Sr3Cd2SnGe (Imm2)

This crystal was derived from Sr3Al2SnGe (Imm2) by replacing Al by Cd.

r2SCAN: meta-GGA DFT (VASP), gave the structure
PBEsol: plane-wave DFT (VASP), relaxed for itself
PET-OMat-S: machine-learned potential, relaxed for itself

Computing times, on virtual CPUs of a shared Intel Xeon server
Method | k-points | One run
r2SCAN (VASP) | 9×9×9 | 8.4 min on 16 CPUs
PBEsol (VASP) | 9×9×9 | 2.8 min on 12 CPUs
PET-OMat-S | n/a | under 1 s on 1 CPU
One run is the wall time to compute the 7-atom cell from scratch, at fixed geometry with those k-points, plus any analysis of its bands, orbitals and charges, which differs between methods.

The density of states is a broadened average over interpolated bands, and can be 20% or more from the value at the Fermi level itself.

The crystal is orthorhombic (Imm2). Its primitive cell in POSCAR format:
Sr3Cd2SnGe
1.0
-4.6693 0 0
0 4.843 0
2.3347 -2.4215 -9.9362
Cd Ge Sr Sn
2 1 3 1
Direct
0.891 0.391 0.782
0.7527 0.2527 0.5054
0.4612 0.4612 0.9225
0.0024 0.0024 0.0049
0.63 0.63 0.26
0.3218 0.8218 0.6436
0.1749 0.1749 0.3498

At 0 K, PET-OMat-S finds no imaginary vibration in a supercell of 28 atoms.

Method | Formation energy (eV/atom) | Volume per atom (Å³) | Bulk modulus (GPa) | Density of states at E_F (states/eV per atom)
r2SCAN | −0.560 | 32.10 | n/a | 0.50
PBEsol | −0.487 | 30.69 | n/a | 0.64
PET-OMat-S | −0.472 | 32.45 | 27 | n/a

It has no band gap in r2SCAN.